Relaxed structures: ZrMoTe4

Sheets with different numbers of (100) layers were taken from layered ZrMoTe4, stacked as in the bulk. Indices refer to the conventional cell of the ordered crystal (Cm). On the hexagonal axes of the simpler crystal in which Zr and Mo aren't told apart, (100) is of the type {0001}. Each sheet stands free in vacuum, and its atoms and in-plane lattice relaxed.

ZrMoTe4 (Cm), relaxed in rVV10:
{"group": "Cm", "cell": {"a": 14.089, "b": 3.765, "c": 6.555, "beta": 99.74}, "sites": [["Mo", "2a", 0.0011, 0.5, 0.5117], ["Te", "2a", 0.1273, 0, 0.3914], ["Te", "2a", 0.1392, 0.5, 0.8768], ["Te", "2a", 0.3613, 0, 0.7718], ["Te", "2a", 0.3727, 0.5, 0.2999], ["Zr", "2a", 0.0003, 0, 0.9824]]}

A sheet of ZrMoTe4 (Cm), 1 layer, relaxed in r2SCAN+rVV10:
6
Lattice="6.4307 0 0 0 3.7052 0 0 0 16.8588" pbc="T T F"
Te 1.138 1.853 6.511
Te 4.189 0 6.67
Zr 0.117 0 8.428
Mo 3.162 1.853 8.428
Te 4.189 0 10.187
Te 1.138 1.853 10.346

A sheet of ZrMoTe4 (Cm), 1 layer, relaxed in rVV10:
6
Lattice="6.4859 0 0 0 3.7499 0 0 0 16.8588" pbc="T T F"
Te 1.139 1.875 6.478
Te 4.231 0 6.634
Zr 0.116 0 8.428
Mo 3.198 1.875 8.428
Te 4.231 0 10.223
Te 1.139 1.875 10.379

A sheet of ZrMoTe4 (Cm), 2 layers, relaxed in r2SCAN+rVV10:
12
Lattice="6.4456 0 0 0 3.7062 0 0 0 23.7981" pbc="T T F"
Te 1.151 1.853 6.498
Te 4.194 0 6.674
Zr 0.121 0 8.405
Mo 3.156 1.853 8.443
Te 4.218 0 10.175
Te 1.141 1.853 10.326
Te 6.397 0 13.474
Te 3.047 1.853 13.622
Mo 1.988 0 15.345
Zr 5.39 1.853 15.392
Te 3.016 1.853 17.124
Te 6.429 0 17.3

A sheet of ZrMoTe4 (Cm), 2 layers, relaxed in rVV10:
12
Lattice="6.5141 0 0 0 3.7519 0 0 0 23.7981" pbc="T T F"
Te 1.155 1.876 6.446
Te 4.241 0 6.622
Zr 0.117 0 8.38
Mo 3.193 1.876 8.428
Te 4.271 0 10.191
Te 1.143 1.876 10.335
Te 6.458 0 13.467
Te 3.089 1.876 13.604
Mo 2.02 0 15.36
Zr 5.442 1.876 15.417
Te 3.054 1.876 17.177
Te 6.493 0 17.352
